Relaxed structures: ZnCN2

In ZnCN2, one C atom in 8 was replaced by Ga or Ge. All runs used one cell of 32 atoms, in which the atoms and the lattice relaxed.

Ga substituting for C in ZnCN2 (C2), 1 in 8, spin-polarized, relaxed in HSE06:
32
Lattice="4.5041 4.2851 -2.8597 -4.5307 4.4136 -2.6967 -4.7316 4.3876 8.3709" pbc="T T T"
N -0.638 6.191 -3.22
N 3.096 5.194 -2.273
C -0.665 6.575 -2.055
N -2.75 3.83 -1.811
N 0.848 1.823 -1.049
N -0.777 6.942 -0.898
Ga 2.233 4.771 -0.768
C -2.334 3.834 -0.662
Zn -2.358 8.228 -0.542
N -3.947 6.956 -0.224
N -1.919 3.756 0.483
Zn -0.126 2.677 0.574
N 1.187 4.518 0.582
Zn 0.209 6.257 0.765
C -4.052 6.455 0.869
N -1.86 9.341 1.012
N -4.102 5.925 1.976
C -2.468 9.355 2.065
Zn -2.522 4.658 2.18
N -0.945 5.96 2.374
N -3.063 9.394 3.129
N -6.446 8.145 3.311
C -0.859 6.49 3.465
Zn -4.309 10.949 3.474
Zn -5.093 6.615 3.553
N -2.926 3.542 3.792
N -0.841 7.036 4.558
Zn -2.344 8.395 4.679
C -2.428 3.672 4.9
Zn -6.964 9.235 4.912
N -3.955 7.166 5.079
C -3.948 6.667 6.194

Ga substituting for C in ZnCN2 (C2), 1 in 8, spin-polarized, relaxed in r2SCAN:
32
Lattice="4.4204 4.1991 -2.8971 -4.4405 4.3183 -2.7327 -4.6378 4.2666 8.4402" pbc="T T T"
N -0.628 6.123 -3.286
N 3.063 5.067 -2.278
C -0.624 6.444 -2.096
N -2.673 3.782 -1.85
N 0.782 1.771 -1.085
N -0.733 6.756 -0.92
Ga 2.244 4.597 -0.769
C -2.285 3.779 -0.687
Zn -2.302 8.037 -0.549
N -3.904 6.806 -0.225
N -1.904 3.681 0.472
Zn -0.133 2.583 0.585
N 1.192 4.371 0.587
Zn 0.229 6.106 0.745
C -4.01 6.307 0.873
N -1.809 9.095 1.021
N -4.055 5.774 1.983
C -2.411 9.107 2.081
Zn -2.468 4.541 2.182
N -0.902 5.839 2.359
N -3.002 9.152 3.152
N -6.321 7.978 3.317
C -0.81 6.345 3.466
Zn -4.229 10.71 3.474
Zn -4.99 6.458 3.573
N -2.851 3.474 3.808
N -0.8 6.866 4.576
Zn -2.292 8.224 4.731
C -2.373 3.61 4.928
Zn -6.829 9.019 4.926
N -3.902 7.007 5.11
C -3.912 6.498 6.226

Ge substituting for C in ZnCN2 (C2), 1 in 8, relaxed in HSE06:
32
Lattice="4.5622 4.4536 -2.8251 -4.4604 4.4572 -2.655 -4.671 4.4574 8.3053" pbc="T T T"
N -0.539 6.233 -3.156
N 3.137 5.111 -2.17
C -0.588 6.724 -2.036
N -2.676 3.816 -1.794
N 0.861 1.884 -0.964
N -0.697 7.2 -0.917
C -2.227 3.85 -0.658
Ge 2.307 5.002 -0.732
Zn -2.286 8.431 -0.495
N -3.85 7.14 -0.288
N -1.774 3.806 0.475
Zn -0.313 2.335 0.613
N 1.432 5.037 0.685
C -3.951 6.622 0.809
Zn 0.298 6.682 0.76
N -1.71 9.551 1.044
N -3.991 6.087 1.907
Zn -2.375 4.815 2.108
C -2.312 9.556 2.104
N -0.863 6.175 2.297
N -2.908 9.584 3.167
N -6.325 8.256 3.308
C -0.772 6.648 3.418
Zn -5.027 6.667 3.522
Zn -4.142 11.182 3.497
N -2.89 3.774 3.746
N -0.759 7.141 4.53
Zn -2.296 8.478 4.696
C -2.377 3.823 4.853
Zn -6.802 9.364 4.913
N -3.887 7.227 5.069
C -3.886 6.775 6.201

Ge substituting for C in ZnCN2 (C2), 1 in 8, relaxed in PBEsol:
32
Lattice="4.4554 4.3588 -2.8336 -4.374 4.3643 -2.6886 -4.5477 4.3612 8.3506" pbc="T T T"
N -0.535 6.135 -3.205
N 3.051 5 -2.206
C -0.55 6.586 -2.055
N -2.617 3.762 -1.829
N 0.827 1.881 -0.949
N -0.653 7.024 -0.91
C -2.184 3.804 -0.675
Ge 2.27 4.801 -0.731
Zn -2.223 8.234 -0.499
N -3.788 6.968 -0.311
N -1.749 3.75 0.475
Zn -0.31 2.307 0.635
N 1.42 4.897 0.719
C -3.896 6.471 0.806
Zn 0.317 6.535 0.751
N -1.679 9.323 1.035
N -3.917 5.96 1.927
Zn -2.315 4.711 2.114
C -2.268 9.324 2.113
N -0.815 6.054 2.289
N -2.851 9.365 3.193
N -6.195 8.102 3.325
C -0.717 6.506 3.429
Zn -4.916 6.527 3.531
Zn -4.056 10.963 3.499
N -2.797 3.711 3.754
N -0.719 6.979 4.561
Zn -2.251 8.296 4.717
C -2.308 3.771 4.882
Zn -6.649 9.177 4.926
N -3.82 7.058 5.083
C -3.82 6.639 6.238

Ge substituting for C in ZnCN2 (C2), 1 in 8, relaxed in r2SCAN:
32
Lattice="4.4694 4.3709 -2.8437 -4.3792 4.3752 -2.6866 -4.5681 4.373 8.3703" pbc="T T T"
N -0.514 6.135 -3.195
N 3.054 5.013 -2.203
C -0.543 6.595 -2.056
N -2.614 3.77 -1.82
N 0.82 1.873 -0.965
N -0.65 7.041 -0.921
C -2.186 3.817 -0.671
Ge 2.27 4.844 -0.736
Zn -2.23 8.255 -0.501
N -3.805 6.993 -0.301
N -1.753 3.773 0.474
Zn -0.314 2.312 0.626
N 1.426 4.917 0.707
C -3.909 6.497 0.81
Zn 0.313 6.559 0.761
N -1.679 9.338 1.047
N -3.938 5.982 1.922
Zn -2.326 4.733 2.122
C -2.27 9.338 2.118
N -0.816 6.075 2.309
N -2.855 9.372 3.19
N -6.214 8.127 3.331
C -0.716 6.525 3.443
Zn -4.936 6.544 3.542
Zn -4.055 10.979 3.518
N -2.815 3.736 3.772
N -0.711 6.997 4.569
Zn -2.255 8.31 4.731
C -2.324 3.787 4.893
Zn -6.667 9.198 4.944
N -3.837 7.074 5.103
C -3.84 6.647 6.25
